Ni8Li3Cu (P-3m1)

Ni8Li3Cu was modelled from Ni2Cu (P-3m1) by replacing 75% of the Cu by Li in an ordered pattern.

Method
r2SCAN: meta-GGA DFT (our DFT code), gave the structure
HSE06: hybrid DFT (our DFT code), relaxed for itself
PBEsol: plane-wave DFT (our DFT code), relaxed for itself

Computing times, on virtual CPUs of a shared AMD EPYC server
Method | k-points | One run
r2SCAN (our DFT code) | 7×7×5 | 1.8 min on 1 CPU
PBEsol (our DFT code) | 7×7×5 | 67 s on 1 CPU
mBEEF (VASP) | 7×7×5 | not given
r2SCAN+rVV10 (our DFT code) | 7×7×5 | 59 s on 1 CPU
HSE06 (our DFT code) | 7×7×5 | 63 s on 16 CPUs
PBEsol+DMFT (w2dynamics) | 8×8×6 | not given
One run is the wall time to compute the 12-atom cell from scratch, at fixed geometry with those k-points, plus any analysis of its bands, orbitals and charges, which differs between methods. DMFT's k-points and times are for primitive cells, which can have fewer atoms, and one run covers its bands and all the iterations of its loop.

r2SCAN tends to overstate a metal's moments. HSE06 tends to make a metal's bands too wide and its moments too large, so a GGA is often nearer to measurement. The density of states is a broadened average over interpolated bands, and can be 20% or more from the value at the Fermi level itself. Bulk Ni8Li3Cu was computed with parallel spins. At its relaxed geometry under PBEsol, one antiparallel start ends within 15 meV per magnetic atom, so the true order is left open. That test may not hold for r2SCAN, which finds much larger moments.

Structure
data_Ni8Li3Cu
_symmetry_space_group_name_H-M 'P-3m1'
_symmetry_Int_Tables_number 164
_cell_length_a 4.929
_cell_length_b 4.929
_cell_length_c 6.194
_cell_angle_alpha 90
_cell_angle_beta 90
_cell_angle_gamma 120
loop_
_atom_site_label
_atom_site_fract_x
_atom_site_fract_y
_atom_site_fract_z
Ni1 0.1643 0.3286 0.3331
Ni2 0.6667 0.3333 0.3565
Li1 0 0.5 0
Cu1 0 0 0

Stability
At 0 K, r2SCAN finds no imaginary vibration at the zone centre. In r2SCAN it is unstable against its elements.

Properties
Property | r2SCAN | HSE06 | PBEsol
Formation energy (eV/atom) | 0.044 | n/a | 0.019
Spin moment per atom (μB) | 0.38 | 0.49 | 0.25
Volume per atom (Å³) | 10.86 | n/a | 10.66
Bulk modulus (GPa) | n/a | n/a | 140
Density of states within 0.4 eV of E_F (states/eV per atom) | 0.87 | 0.33 | 1.22
Shear modulus (GPa) | n/a | n/a | 64

It has no band gap in r2SCAN, and the states at the Fermi level are mainly Ni d. It has none in HSE06 either. Dynamical mean-field theory (PBEsol+DMFT in w2dynamics; U = 8.5 eV and J = 0.93 eV on Ni d) describes the paramagnet at 600 K. Such results depend on U and J. The paramagnet is a Fermi liquid. It has a mass enhancement of 2.2 and no large unscreened d moment.